Relaxed structures: TaSiAs

In TaSiAs, every Ta atom was replaced by Mo or W. Each began in the structure of TaSiAs, and the atoms and the lattice relaxed within its symmetry.

TaSiAs (P4/nmm), relaxed in PBEsol (Quantum ESPRESSO):
{"group": "P4/nmm", "origin": 2, "cell": {"a": 3.478, "c": 7.851}, "sites": [["As", "2c", 0.25, 0.25, 0.3892], ["Si", "2a", 0.25, 0.75, 0], ["Ta", "2c", 0.25, 0.25, 0.7456]]}

MoSiAs (P4/nmm), relaxed in PBEsol (Quantum ESPRESSO):
{"group": "P4/nmm", "origin": 2, "cell": {"a": 3.439, "c": 7.657}, "sites": [["As", "2c", 0.25, 0.25, 0.3876], ["Mo", "2c", 0.25, 0.25, 0.754], ["Si", "2a", 0.25, 0.75, 0]]}

WSiAs (P4/nmm), unstable to distortion according to a learned potential, relaxed in PBE (GPAW):
{"group": "P4/nmm", "origin": 2, "cell": {"a": 3.49, "c": 7.732}, "sites": [["As", "2c", 0.25, 0.25, 0.3864], ["Si", "2a", 0.25, 0.75, 0], ["W", "2c", 0.25, 0.25, 0.7555]]}

MoSiAs (P4/nmm), held on the lattice of TaSiAs, relaxed in PBEsol (Quantum ESPRESSO):
{"group": "P4/nmm", "origin": 2, "cell": {"a": 3.478, "c": 7.851}, "sites": [["As", "2c", 0.25, 0.25, 0.3845], ["Mo", "2c", 0.25, 0.25, 0.7577], ["Si", "2a", 0.25, 0.75, 0]]}

MoSiAs (P4/nmm), held on the lattice of TaSiAs, relaxed in PBE (GPAW):
{"group": "P4/nmm", "origin": 2, "cell": {"a": 3.517, "c": 7.933}, "sites": [["As", "2c", 0.25, 0.25, 0.3834], ["Mo", "2c", 0.25, 0.25, 0.7588], ["Si", "2a", 0.25, 0.75, 0]]}
